Relaxed structures: NaIn2BiI6

One point defect at a time was put into NaIn2BiI6: In vacancy (site 1 of 2); Na-on-In antisite (site 1 of 2); I vacancy (site 1 of 2). The perfect cell has 30 atoms. Its lattice was held, and the atoms relaxed.

NaIn2BiI6 (R3), relaxed in PBEsol:
{"group": "R3", "cell": {"a": 8.362, "c": 20.814}, "sites": [["Bi", "3a", 0, 0, 0.5069], ["I", "9b", 0.03, 0.6364, 0.2649], ["I", "9b", 0.0616, 0.3333, 0.0927], ["In", "3a", 0, 0, 0.2004], ["In", "3a", 0, 0, 0.7116], ["Na", "3a", 0, 0, 0.997]]}

NaIn2BiI6 (R3), relaxed in r2SCAN:
{"group": "R3", "cell": {"a": 8.493, "c": 21.188}, "sites": [["Bi", "3a", 0, 0, 0.5064], ["I", "9b", 0.0005, 0.4015, 0.7602], ["I", "9b", 0.0238, 0.6206, 0.2624], ["In", "3a", 0, 0, 0.2041], ["In", "3a", 0, 0, 0.7107], ["Na", "3a", 0, 0, 0.9996]]}

A neutral In vacancy (site 1 of 2) in NaIn2BiI6 (R3), 30-atom cell, spin-polarized, relaxed in HSE06:
29
Lattice="-8.5066 0 0 4.2533 -7.3669 0 0 0 21.5186" pbc="T T T"
In 0 -4.911 1.218
I -5.081 -4.939 1.984
I -1.689 -1.931 1.984
I -5.99 -0.497 1.984
Bi -4.253 -2.456 3.718
In 0 0 4.365
I -2.673 -4.353 5.502
I -6.687 -2.875 5.502
I -3.4 -0.138 5.502
Na 0 -4.911 7.387
In -4.253 -2.456 8.068
I -1.723 -6.994 9.201
I 2.665 -5.362 9.201
I -0.942 -2.378 9.201
Bi 0 0 11.049
In 0 -4.911 11.437
I -3.167 -5.192 12.87
I -7.166 -2.029 12.87
I -2.427 -0.147 12.87
Na -4.253 -2.456 13.742
I -5.807 -4.477 16.586
I -1.726 -2.79 16.586
I -5.227 -0.1 16.586
In -4.253 -2.456 18.092
Bi 0 -4.911 18.309
I 1.234 -7.037 20.074
I -2.458 -4.917 20.074
I 1.224 -2.779 20.074
Na 0 0 21.447

A neutral In vacancy (site 1 of 2) in NaIn2BiI6 (R3), 30-atom cell, spin-polarized, relaxed in PBEsol:
29
Lattice="-8.362 0 0 4.181 -7.2417 0 0 0 20.8139" pbc="T T T"
In 0 -4.828 0.756
I -5.158 -4.826 1.925
I -1.604 -2.054 1.925
I -5.781 -0.362 1.925
Bi -4.181 -2.414 3.598
In 0 0 4.106
I -2.786 -4.415 5.484
I -6.611 -2.621 5.484
I -3.145 -0.206 5.484
Na 0 -4.828 7.034
In -4.181 -2.414 7.818
I -1.61 -6.925 8.987
I 2.622 -5.174 8.987
I -1.011 -2.384 8.987
Bi 0 0 10.799
In 0 -4.828 11.027
I 1.724 -7.24 12.576
I -2.952 -5.115 12.576
I 1.227 -2.128 12.576
Na -4.181 -2.414 13.657
I -1.039 -7.227 15.837
I 2.597 -4.528 15.837
I -1.558 -2.728 15.837
Bi 0 -4.828 17.378
In -4.181 -2.414 17.754
I 1.203 -6.985 19.391
I -2.469 -4.791 19.391
I 1.267 -2.708 19.391
Na 0 0 20.561

A neutral In vacancy (site 1 of 2) in NaIn2BiI6 (R3), 30-atom cell, spin-polarized, relaxed in r2SCAN:
29
Lattice="-8.4929 0 0 4.2464 -7.3551 0 0 0 21.1878" pbc="T T T"
In 0 -4.903 1.267
I -5.069 -4.958 1.927
I -1.665 -1.911 1.927
I -6.005 -0.486 1.927
Bi -4.246 -2.452 3.642
In 0 0 4.345
I -2.638 -4.354 5.422
I -6.699 -2.893 5.422
I -3.403 -0.107 5.422
Na 0 -4.903 7.262
In -4.246 -2.452 7.969
I -1.732 -6.981 9.02
I 2.665 -5.364 9.02
I -0.933 -2.365 9.02
Bi 0 0 10.904
In 0 -4.903 11.257
I -3.136 -5.154 12.711
I -7.142 -2.062 12.711
I -2.461 -0.139 12.711
Na -4.246 -2.452 13.688
I -5.767 -4.501 16.283
I -1.712 -2.744 16.283
I -5.261 -0.11 16.283
In -4.246 -2.452 17.862
Bi 0 -4.903 17.969
I 1.223 -7.052 19.77
I -2.472 -4.888 19.77
I 1.25 -2.77 19.77
Na 0 0 21.038

A neutral Na-on-In antisite (site 1 of 2) in NaIn2BiI6 (R3), 30-atom cell, relaxed in HSE06:
30
Lattice="-8.5066 0 0 4.2533 -7.3669 0 0 0 21.5186" pbc="T T T"
In 0 -4.911 0.925
I -5.081 -4.905 2.016
I -1.718 -1.947 2.016
I -5.961 -0.514 2.016
Bi -4.253 -2.456 3.716
In 0 0 4.351
I -2.728 -4.372 5.6
I -6.676 -2.818 5.6
I -3.356 -0.177 5.6
Na 0 -4.911 7.235
In -4.253 -2.456 8.063
I -1.715 -6.897 9.27
I 2.577 -5.404 9.27
I -0.862 -2.433 9.27
Bi 0 0 10.974
In 0 -4.911 11.6
I -3.315 -5.126 12.887
I -7.035 -1.933 12.887
I -2.41 -0.308 12.887
Na -4.253 -2.456 14.383
Na 0 0 15.122
I -1.104 -7.304 16.385
I 2.624 -4.671 16.385
I -1.52 -2.759 16.385
Bi 0 -4.911 18.038
In -4.253 -2.456 18.621
I 1.42 -6.882 19.955
I -2.417 -5.156 19.955
I 0.997 -2.696 19.955
Na 0 0 21.427

A neutral Na-on-In antisite (site 1 of 2) in NaIn2BiI6 (R3), 30-atom cell, relaxed in PBEsol:
30
Lattice="-8.362 0 0 4.181 -7.2417 0 0 0 20.8139" pbc="T T T"
In 0 -4.828 0.984
I -5.031 -4.845 1.897
I -1.651 -1.935 1.897
I -5.861 -0.462 1.897
Bi -4.181 -2.414 3.585
In 0 0 4.164
I -2.75 -4.374 5.47
I -6.594 -2.673 5.47
I -3.199 -0.194 5.47
Na 0 -4.828 6.942
In -4.181 -2.414 7.838
I -1.654 -6.814 8.897
I 2.547 -5.267 8.897
I -0.893 -2.402 8.897
Bi 0 0 10.6
In 0 -4.828 11.145
I -3.166 -5.041 12.497
I -6.963 -1.979 12.497
I -2.414 -0.222 12.497
Na -4.181 -2.414 13.897
Na 0 0 14.685
I -1.108 -7.201 15.825
I 2.609 -4.6 15.825
I -1.501 -2.682 15.825
Bi 0 -4.828 17.477
In -4.181 -2.414 17.968
I 1.311 -6.84 19.4
I -2.398 -4.958 19.4
I 1.087 -2.686 19.4
Na 0 0 20.653

A neutral Na-on-In antisite (site 1 of 2) in NaIn2BiI6 (R3), 30-atom cell, relaxed in r2SCAN:
30
Lattice="-8.4929 0 0 4.2464 -7.3551 0 0 0 21.1878" pbc="T T T"
In 0 -4.903 0.991
I -5.064 -4.92 1.953
I -1.7 -1.926 1.953
I -5.975 -0.509 1.953
Bi -4.246 -2.452 3.648
In 0 0 4.309
I -2.71 -4.375 5.526
I -6.68 -2.821 5.526
I -3.349 -0.159 5.526
Na 0 -4.903 7.108
In -4.246 -2.452 7.98
I -1.705 -6.869 9.072
I 2.555 -5.397 9.072
I -0.85 -2.444 9.072
Bi 0 0 10.78
In 0 -4.903 11.423
I -3.314 -5.081 12.673
I -6.989 -1.945 12.673
I -2.436 -0.33 12.673
Na -4.246 -2.452 14.204
Na 0 0 14.889
I -1.126 -7.307 16.122
I 2.645 -4.677 16.122
I -1.519 -2.726 16.122
Bi 0 -4.903 17.773
In -4.246 -2.452 18.366
I 1.408 -6.89 19.696
I -2.425 -5.13 19.696
I 1.017 -2.69 19.696
Na 0 0 21.083

A neutral I vacancy (site 1 of 2) in NaIn2BiI6 (R3), 30-atom cell, spin-polarized, relaxed in HSE06:
29
Lattice="-8.5066 0 0 4.2533 -7.3669 0 0 0 21.5186" pbc="T T T"
In 0.032 -5.008 0.885
I -5.069 -5.007 2.11
I -1.714 -2.062 2.061
I -5.887 -0.629 2.073
Bi -4.176 -2.546 3.739
In -8.395 -0.066 4.376
I -3.173 -0.353 5.649
I -2.701 -4.484 5.683
I -6.607 -2.82 5.785
Na 0.064 -5.167 6.998
In -4.323 -2.576 8.147
I -1.784 -6.979 9.143
I 2.457 -5.359 9.093
Bi -0.113 -0.036 10.784
In -0.146 -4.988 11.558
I -7.17 -1.91 12.704
I -2.531 -0.16 12.732
I -3.176 -4.854 13.007
Na -4.301 -2.308 14.288
In -4.21 -7.117 15.13
I -0.879 -7.269 16.412
I -6.019 -4.304 16.38
I -1.647 -2.79 16.547
Bi -0.012 -4.815 18.078
In -4.249 -2.392 18.745
I 1.522 -6.83 19.966
I -2.416 -5.2 20.026
I 0.958 -2.67 20.095
Na -4.255 -7.346 21.436

A neutral I vacancy (site 1 of 2) in NaIn2BiI6 (R3), 30-atom cell, spin-polarized, relaxed in PBEsol:
29
Lattice="-8.362 0 0 4.181 -7.2417 0 0 0 20.8139" pbc="T T T"
In 0.03 -4.907 0.921
I -5.767 -0.552 1.944
I -5.038 -4.9 2.011
I -1.623 -2.035 1.955
Bi -4.097 -2.475 3.647
In -8.246 -0.064 4.169
I -2.741 -4.469 5.576
I -2.998 -0.348 5.567
I -6.479 -2.622 5.698
Na 0.067 -5.006 6.743
In -4.158 -2.469 7.99
I -1.705 -6.909 8.822
I 2.485 -5.23 8.761
Bi -0.13 -0.086 10.409
In -0.138 -4.852 11.07
I -2.535 -0.081 12.348
I -7.113 -1.972 12.373
I -3.077 -4.863 12.535
Na -4.228 -2.314 13.782
In -4.181 -7.064 14.655
I -0.956 -7.184 15.835
I 2.467 -4.304 15.779
I -1.628 -2.702 15.914
Bi -0.036 -4.754 17.482
In -4.204 -2.378 18.047
I 1.398 -6.794 19.36
I -2.416 -4.994 19.449
I 1.033 -2.654 19.479
Na -4.186 -7.229 20.707

A neutral I vacancy (site 1 of 2) in NaIn2BiI6 (R3), 30-atom cell, spin-polarized, relaxed in r2SCAN:
29
Lattice="-8.4929 0 0 4.2464 -7.3551 0 0 0 21.1878" pbc="T T T"
In 0.023 -4.99 0.898
I -1.703 -2.02 1.981
I -5.918 -0.615 2
I -5.068 -5.002 2.07
Bi -4.171 -2.511 3.678
In -8.379 -0.04 4.336
I -2.644 -4.457 5.582
I -3.185 -0.277 5.552
I -6.578 -2.8 5.755
Na 0.061 -5.117 6.975
In -4.245 -2.562 8.061
I 2.536 -5.361 8.923
I -1.77 -7.028 8.977
Bi -0.136 -0.129 10.6
In -0.172 -4.969 11.332
I -2.576 -0.14 12.541
I -7.177 -1.97 12.586
I -3.156 -4.894 12.769
Na -4.284 -2.337 14.058
In -4.197 -7.108 14.935
I -0.879 -7.285 16.12
I -5.994 -4.283 16.098
I -1.697 -2.775 16.248
Bi -0.024 -4.809 17.781
In -4.242 -2.387 18.475
I 1.533 -6.811 19.657
I -2.433 -5.21 19.73
I 0.939 -2.647 19.789
Na -4.254 -7.339 21.145
